Relaxed structures: NbMoNi4Al2

Shear strain was applied to NbMoNi4Al2 between [001] and [100]. The strain is the decrease of the right angle between them, in hundredths of a radian. Indices refer to the conventional cell of the ordered crystal (P4/mmm). On the cubic axes of the simpler crystal in which Nb and Mo aren't told apart, [001] is of the type <100> and [100] is of the type <110>. Only the atoms relaxed in the strained cells.

NbMoNi4Al2 (P4/mmm), relaxed in PBEsol (Quantum ESPRESSO):
{"group": "P4/mmm", "cell": {"a": 4.153, "c": 5.9}, "sites": [["Al", "1a", 0, 0, 0], ["Al", "1d", 0.5, 0.5, 0.5], ["Mo", "1c", 0.5, 0.5, 0], ["Nb", "1b", 0, 0, 0.5], ["Ni", "4i", 0, 0.5, 0.2447]]}

NbMoNi4Al2 (P4/mmm), relaxed in LAK (VASP):
{"group": "P4/mmm", "cell": {"a": 4.211, "c": 6.04}, "sites": [["Al", "1a", 0, 0, 0], ["Al", "1d", 0.5, 0.5, 0.5], ["Mo", "1c", 0.5, 0.5, 0], ["Nb", "1b", 0, 0, 0.5], ["Ni", "4i", 0, 0.5, 0.2425]]}

NbMoNi4Al2 (P4/mmm), relaxed in AM05 (SIESTA):
{"group": "P4/mmm", "cell": {"a": 4.159, "c": 5.895}, "sites": [["Al", "1a", 0, 0, 0], ["Al", "1d", 0.5, 0.5, 0.5], ["Mo", "1c", 0.5, 0.5, 0], ["Nb", "1b", 0, 0, 0.5], ["Ni", "4i", 0, 0.5, 0.2452]]}

NbMoNi4Al2 (P4/mmm), +1.5% shear strain between [001] and [100], relaxed in PBEsol (Quantum ESPRESSO):
{"group": "P2/m", "cell": {"a": 4.153, "b": 4.153, "c": 5.9, "beta": 90.86}, "sites": [["Al", "1a", 0, 0, 0], ["Al", "1h", 0.5, 0.5, 0.5], ["Mo", "1e", 0.5, 0.5, 0], ["Nb", "1c", 0, 0, 0.5], ["Ni", "2m", 0.4986, 0, 0.2448], ["Ni", "2n", 0.0026, 0.5, 0.2446]]}

NbMoNi4Al2 (P4/mmm), +3% shear strain between [001] and [100], relaxed in PBEsol (Quantum ESPRESSO):
{"group": "P2/m", "cell": {"a": 4.154, "b": 4.153, "c": 5.901, "beta": 91.72}, "sites": [["Al", "1a", 0, 0, 0], ["Al", "1h", 0.5, 0.5, 0.5], ["Mo", "1e", 0.5, 0.5, 0], ["Nb", "1c", 0, 0, 0.5], ["Ni", "2m", 0.4971, 0, 0.245], ["Ni", "2n", 0.0052, 0.5, 0.2441]]}

NbMoNi4Al2 (P4/mmm), +4.5% shear strain between [001] and [100], relaxed in PBEsol (Quantum ESPRESSO):
{"group": "P2/m", "cell": {"a": 4.154, "b": 4.153, "c": 5.902, "beta": 92.58}, "sites": [["Al", "1a", 0, 0, 0], ["Al", "1h", 0.5, 0.5, 0.5], ["Mo", "1e", 0.5, 0.5, 0], ["Nb", "1c", 0, 0, 0.5], ["Ni", "2m", 0.4955, 0, 0.2457], ["Ni", "2n", 0.0079, 0.5, 0.2434]]}

NbMoNi4Al2 (P4/mmm), +4.5% shear strain between [001] and [100], relaxed in LAK (VASP):
{"group": "P2/m", "cell": {"a": 4.218, "b": 4.216, "c": 6.025, "beta": 92.58}, "sites": [["Al", "1a", 0, 0, 0], ["Al", "1h", 0.5, 0.5, 0.5], ["Mo", "1e", 0.5, 0.5, 0], ["Nb", "1c", 0, 0, 0.5], ["Ni", "2m", 0.4968, 0, 0.2458], ["Ni", "2n", 0.009, 0.5, 0.2408]]}

NbMoNi4Al2 (P4/mmm), +4.5% shear strain between [001] and [100], relaxed in AM05 (SIESTA):
{"group": "P2/m", "cell": {"a": 4.16, "b": 4.159, "c": 5.896, "beta": 92.58}, "sites": [["Al", "1a", 0, 0, 0], ["Al", "1h", 0.5, 0.5, 0.5], ["Mo", "1e", 0.5, 0.5, 0], ["Nb", "1c", 0, 0, 0.5], ["Ni", "2m", 0.4963, 0, 0.2454], ["Ni", "2n", 0.0063, 0.5, 0.2443]]}
